Crystal record: Cd2Hg2SSe2Te (C2)

Cd2Hg2SSe2Te was modelled from Cd4SSe2Te (I-42m) by replacing 50% of the Cd by Hg in an ordered pattern.

Structure relaxed by r2SCAN in our DFT code. Relaxed separately: the hybrid HSE06 (our DFT code) and PBEsol (our DFT code).

Computing times, on virtual CPUs of a shared AMD EPYC server
Method | k-points | One run
r2SCAN (our DFT code) | 6×6×6 | 3.3 min on 1 CPU
r2SCAN (VASP) | 6×6×6 | not given
PBEsol (our DFT code) | 6×6×6 | 2.5 min on 1 CPU
LAK (VASP) | 6×6×6 | not given
HSE06 (our DFT code) | 3×3×3 | 71 s on 2 CPUs
HISS+SOC (our DFT code) | 3×3×3 | 4.3 min on 8 CPUs
One run is the wall time to compute the 8-atom cell from scratch, at fixed geometry with those k-points, plus any analysis of its bands, orbitals and charges, which differs between methods. Semilocal runs correct the energies, forces and stresses of HSE06 (our DFT code) and HISS+SOC (our DFT code) for a coarse k-mesh, and a single run's time leaves them out.

Spin-orbit coupling is left out of the properties listed below, though the crystal holds Hg and Te. The formation energy's elemental references include the S8 molecule. The HSE06 k-mesh is coarse, which can put its gap about 0.1 eV off.

Property | r2SCAN | HSE06 | PBEsol
Band gap (eV) | 0.27 | 0.71 | 0.00
Formation energy (eV/atom) | −0.469 | −0.498 | −0.354
Volume per atom (Å³) | 29.68 | 29.71 | 28.90
Bulk modulus (GPa) | n/a | n/a | 51
Harmonic-mean electron mass (m_e) | n/a | 0.063 | n/a

The r2SCAN gap is so narrow that the bands may be crossed or inverted. The hybrid HISS+SOC in our DFT code disagrees on the band gap, giving 0.96 eV.

At 0 K, r2SCAN finds no imaginary vibration at the zone centre. Its r2SCAN energy of mixing from Cd4SSe2Te and Hg4SSe2Te in the I-42m structure is +4 meV/atom.

The crystal is monoclinic (C2). Its primitive cell in JSON:
{"lattice_angstrom": [[-3.0999, 3.0967, 6.1937], [3.0922, -3.0967, 6.1898], [3.0999, 3.0967, -6.1937]], "species": ["S", "Se", "Se", "Hg", "Hg", "Cd", "Cd", "Te"], "fractional": [[0.5032, 0.5, 0.0032], [0.2529, 0.751, 0.5046], [0.7536, 0.249, 0.5019], [0.1434, 0.6156, 0.0069], [0.3913, 0.3844, 0.5279], [0.6029, 0.1441, 0.0037], [0.8596, 0.8559, 0.4588], [0.9929, 0.0, 0.9929]]}